Relaxed structures: Ag2Te3

In Ag2Te3, every Te atom was replaced by S or Se. Each began in the structure of Ag2Te3, and the atoms and the lattice relaxed within its symmetry.

Ag2Te3 (R-3m), unstable to distortion according to a learned potential, relaxed in rVV10 (our DFT code):
{"group": "R-3m", "cell": {"a": 4.268, "c": 25.757}, "sites": [["Ag", "6c", 0, 0, 0.3982], ["Te", "3a", 0, 0, 0], ["Te", "6c", 0, 0, 0.2081]]}

Ag2Te3 (R-3m), unstable to distortion according to a learned potential, relaxed in optPBE-vdW (VASP):
{"group": "R-3m", "cell": {"a": 4.258, "c": 25.656}, "sites": [["Ag", "6c", 0, 0, 0.3981], ["Te", "3a", 0, 0, 0], ["Te", "6c", 0, 0, 0.2079]]}

Ag2Te3 (R-3m), unstable to distortion according to a learned potential, relaxed in r2SCAN+D3(BJ)-ATM+SOC (our DFT code):
{"group": "R-3m", "cell": {"a": 4.174, "c": 25.414}, "sites": [["Ag", "6c", 0, 0, 0.3981], ["Te", "3a", 0, 0, 0], ["Te", "6c", 0, 0, 0.2078]]}

Ag2Te3 (R-3m), unstable to distortion according to a learned potential, relaxed in HSE06+D3(BJ) (our DFT code):
{"group": "R-3m", "cell": {"a": 4.133, "c": 24.454}, "sites": [["Ag", "6c", 0, 0, 0.3978], ["Te", "3a", 0, 0, 0], ["Te", "6c", 0, 0, 0.2069]]}

Ag2Te3 (R-3m), unstable to distortion according to a learned potential, relaxed in LDA (CP2K):
{"group": "R-3m", "cell": {"a": 4.137, "c": 24.982}, "sites": [["Ag", "6c", 0, 0, 0.3983], ["Te", "3a", 0, 0, 0], ["Te", "6c", 0, 0, 0.2088]]}

Ag2S3 (R-3m), unstable to distortion according to a learned potential, relaxed in r2SCAN+D3(BJ) (our DFT code):
{"group": "R-3m", "cell": {"a": 3.665, "c": 22.595}, "sites": [["Ag", "6c", 0, 0, 0.4014], ["S", "3a", 0, 0, 0], ["S", "6c", 0, 0, 0.2033]]}

Ag2S3 (R-3m), unstable to distortion according to a learned potential, relaxed in rVV10 (our DFT code):
{"group": "R-3m", "cell": {"a": 3.759, "c": 23.042}, "sites": [["Ag", "6c", 0, 0, 0.4011], ["S", "3a", 0, 0, 0], ["S", "6c", 0, 0, 0.204]]}

Ag2S3 (R-3m), unstable to distortion according to a learned potential, relaxed in optPBE-vdW (VASP):
{"group": "R-3m", "cell": {"a": 3.743, "c": 22.978}, "sites": [["Ag", "6c", 0, 0, 0.4011], ["S", "3a", 0, 0, 0], ["S", "6c", 0, 0, 0.2037]]}

Ag2S3 (R-3m), unstable to distortion according to a learned potential, relaxed in r2SCAN+D3(BJ)-ATM+SOC (our DFT code):
{"group": "R-3m", "cell": {"a": 3.673, "c": 22.638}, "sites": [["Ag", "6c", 0, 0, 0.4014], ["S", "3a", 0, 0, 0], ["S", "6c", 0, 0, 0.2034]]}

Ag2S3 (R-3m), unstable to distortion according to a learned potential, relaxed in HSE06+D3(BJ) (our DFT code):
{"group": "R-3m", "cell": {"a": 3.605, "c": 22.41}, "sites": [["Ag", "6c", 0, 0, 0.4015], ["S", "3a", 0, 0, 0], ["S", "6c", 0, 0, 0.2007]]}

Ag2S3 (R-3m), unstable to distortion according to a learned potential, relaxed in LDA (CP2K):
{"group": "R-3m", "cell": {"a": 3.62, "c": 22.278}, "sites": [["Ag", "6c", 0, 0, 0.4016], ["S", "3a", 0, 0, 0], ["S", "6c", 0, 0, 0.2032]]}

Ag2Se3 (R-3m), unstable to distortion according to a learned potential, relaxed in rVV10 (our DFT code):
{"group": "R-3m", "cell": {"a": 3.958, "c": 24.188}, "sites": [["Ag", "6c", 0, 0, 0.3997], ["Se", "3a", 0, 0, 0], ["Se", "6c", 0, 0, 0.2052]]}

Ag2Se3 (R-3m), unstable to distortion according to a learned potential, relaxed in optPBE-vdW (VASP):
{"group": "R-3m", "cell": {"a": 3.946, "c": 24.119}, "sites": [["Ag", "6c", 0, 0, 0.3997], ["Se", "3a", 0, 0, 0], ["Se", "6c", 0, 0, 0.205]]}

Ag2Se3 (R-3m), unstable to distortion according to a learned potential, relaxed in r2SCAN+D3(BJ)-ATM+SOC (our DFT code):
{"group": "R-3m", "cell": {"a": 3.865, "c": 23.745}, "sites": [["Ag", "6c", 0, 0, 0.3998], ["Se", "3a", 0, 0, 0], ["Se", "6c", 0, 0, 0.205]]}

Ag2Se3 (R-3m), unstable to distortion according to a learned potential, relaxed in HSE06+D3(BJ) (our DFT code):
{"group": "R-3m", "cell": {"a": 3.808, "c": 23.338}, "sites": [["Ag", "6c", 0, 0, 0.3998], ["Se", "3a", 0, 0, 0], ["Se", "6c", 0, 0, 0.2029]]}

Ag2Se3 (R-3m), unstable to distortion according to a learned potential, relaxed in LDA (CP2K):
{"group": "R-3m", "cell": {"a": 3.824, "c": 23.296}, "sites": [["Ag", "6c", 0, 0, 0.4], ["Se", "3a", 0, 0, 0], ["Se", "6c", 0, 0, 0.2051]]}
